Relaxed structures: Rb2NiBr4Cl2

One point defect at a time was put into Rb2NiBr4Cl2: Rb vacancy; Ni interstitial; Rb interstitial. The perfect cell has 36 atoms. Its lattice was held, and the atoms relaxed.

A neutral Rb vacancy in Rb2NiBr4Cl2 (I4/mmm), 36-atom cell, relaxed in r2SCAN:
{"group": "I-42m", "cell": {"a": 10.109, "c": 20.675}, "sites": [["Br", "16j", 0.0094, 0.2483, 0.1276], ["Br", "16j", 0.0165, 0.2515, 0.6227], ["Cl", "8i", 0.2409, 0.2409, 0.0178], ["Cl", "8i", 0.249, 0.249, 0.7335], ["Ni", "8i", 0.2472, 0.2472, 0.1252], ["Rb", "2a", 0, 0, 0], ["Rb", "4c", 0, 0.5, 0], ["Rb", "4d", 0, 0.5, 0.25], ["Rb", "4e", 0, 0, 0.2547]]}

A neutral Rb vacancy in Rb2NiBr4Cl2 (I4/mmm), 36-atom cell, relaxed in PBEsol:
{"group": "I-42m", "cell": {"a": 9.829, "c": 20.74}, "sites": [["Br", "16j", 0.0053, 0.2491, 0.1271], ["Br", "16j", 0.0111, 0.2505, 0.6232], ["Cl", "8i", 0.2424, 0.2424, 0.019], ["Cl", "8i", 0.2491, 0.2491, 0.7324], ["Ni", "8i", 0.2478, 0.2478, 0.1253], ["Rb", "2a", 0, 0, 0], ["Rb", "4c", 0, 0.5, 0], ["Rb", "4d", 0, 0.5, 0.25], ["Rb", "4e", 0, 0, 0.2538]]}

A neutral Ni interstitial in Rb2NiBr4Cl2 (I4/mmm), 36-atom cell, spin-polarized, relaxed in r2SCAN:
{"group": "I4mm", "cell": {"a": 10.109, "c": 20.675}, "sites": [["Br", "8d", 0, 0.234, 0.2576], ["Br", "8d", 0, 0.235, 0.9996], ["Br", "8d", 0, 0.2376, 0.4996], ["Br", "8d", 0, 0.2654, 0.7468], ["Cl", "2a", 0, 0, 0.1301], ["Cl", "2a", 0, 0, 0.3923], ["Cl", "2a", 0, 0, 0.6078], ["Cl", "2a", 0, 0, 0.8771], ["Cl", "4b", 0, 0.5, 0.1399], ["Cl", "4b", 0, 0.5, 0.3543], ["Ni", "2a", 0, 0, 0.2386], ["Ni", "2a", 0, 0, 0.5001], ["Ni", "2a", 0, 0, 0.9894], ["Ni", "4b", 0, 0.5, 0.2467], ["Rb", "8c", 0.2419, 0.2419, 0.8761], ["Rb", "8c", 0.2498, 0.2498, 0.6237]]}

A neutral Ni interstitial in Rb2NiBr4Cl2 (I4/mmm), 36-atom cell, spin-polarized, relaxed in PBEsol (doubtful):
{"group": "I4mm", "cell": {"a": 9.829, "c": 20.74}, "sites": [["Br", "8d", 0, 0.2346, 0.2522], ["Br", "8d", 0, 0.2409, 0.0045], ["Br", "8d", 0, 0.2423, 0.4979], ["Br", "8d", 0, 0.2613, 0.748], ["Cl", "2a", 0, 0, 0.1164], ["Cl", "2a", 0, 0, 0.3913], ["Cl", "2a", 0, 0, 0.6051], ["Cl", "2a", 0, 0, 0.893], ["Cl", "4b", 0, 0.5, 0.1417], ["Cl", "4b", 0, 0.5, 0.353], ["Ni", "2a", 0, 0, 0.003], ["Ni", "2a", 0, 0, 0.2266], ["Ni", "2a", 0, 0, 0.498], ["Ni", "4b", 0, 0.5, 0.2472], ["Rb", "8c", 0.2437, 0.2437, 0.8763], ["Rb", "8c", 0.2443, 0.2443, 0.6244]]}

A neutral Rb interstitial in Rb2NiBr4Cl2 (I4/mmm), 36-atom cell, relaxed in r2SCAN:
37
Lattice="7.1484 7.1484 0 -7.1484 7.1484 0 0 -7.1484 10.3373" pbc="T T T"
Br -1.694 5.349 0.005
Br 1.792 5.349 0.005
Br -1.674 1.669 0.131
Ni -7.099 7.064 0.06
Br -5.377 8.817 0.129
Cl 0.049 7.154 2.145
Rb 0.048 10.538 2.172
Cl 0.049 -0.162 2.288
Rb -3.374 7.236 2.346
Rb 3.472 7.236 2.348
Rb 0.05 3.448 2.543
Cl -3.335 3.412 2.97
Cl 3.434 3.412 2.97
Rb 0.053 -1.335 5.169
Br -1.832 1.586 5.169
Br 1.93 1.588 5.169
Br -5.658 2.391 5.169
Br 5.756 2.388 5.169
Ni -3.354 3.355 5.169
Ni 3.454 3.355 5.169
Br -4.018 5.595 5.169
Br 4.125 5.593 5.169
Br -1.141 5.655 5.169
Br 1.246 5.654 5.169
Cl -3.335 3.412 7.367
Cl 3.434 3.412 7.367
Rb 0.05 3.448 7.795
Cl 0.049 -0.162 8.049
Rb -3.677 0.087 7.99
Rb 3.774 0.088 7.991
Rb 0.048 -3.759 8.165
Cl 0.049 7.154 8.192
Br -1.674 1.669 10.207
Br 1.772 1.669 10.208
Ni 0.049 -0.084 10.277
Br -1.694 5.349 10.332
Br 1.792 5.349 10.332

A neutral Rb interstitial in Rb2NiBr4Cl2 (I4/mmm), 36-atom cell, relaxed in PBEsol:
37
Lattice="6.9499 6.9499 0 -6.9499 6.9499 0 0 -6.9499 10.3699" pbc="T T T"
Br -1.675 12.109 0.011
Br 1.771 12.109 0.01
Br -1.647 1.637 0.127
Br -5.207 8.587 0.126
Ni 0.048 13.8 0.071
Cl 0.048 6.914 2.131
Rb 0.048 10.225 2.187
Cl 0.049 -0.164 2.292
Rb -3.293 7.012 2.335
Rb 3.389 7.013 2.336
Rb 0.048 3.368 2.547
Cl -3.236 3.347 2.999
Cl 3.333 3.345 3
Rb 0.049 -1.351 5.185
Br -1.743 1.531 5.185
Br 1.837 1.531 5.185
Br -5.507 2.342 5.185
Br 5.604 2.342 5.185
Ni -3.23 3.299 5.185
Ni 3.327 3.297 5.185
Br -3.913 5.508 5.185
Br -1.143 5.526 5.185
Br 1.241 5.526 5.185
Br 4.011 5.506 5.185
Cl -3.236 3.347 7.37
Cl 3.333 3.345 7.37
Rb 0.048 3.368 7.823
Rb -3.561 0.063 8.034
Rb 3.657 0.062 8.035
Cl 0.049 -0.164 8.078
Rb 0.048 -3.675 8.183
Cl 0.048 6.914 8.239
Br -1.647 1.637 10.243
Br 1.743 1.637 10.244
Ni 0.048 -0.099 10.299
Br -1.675 -1.791 10.359
Br 1.771 -1.791 10.36
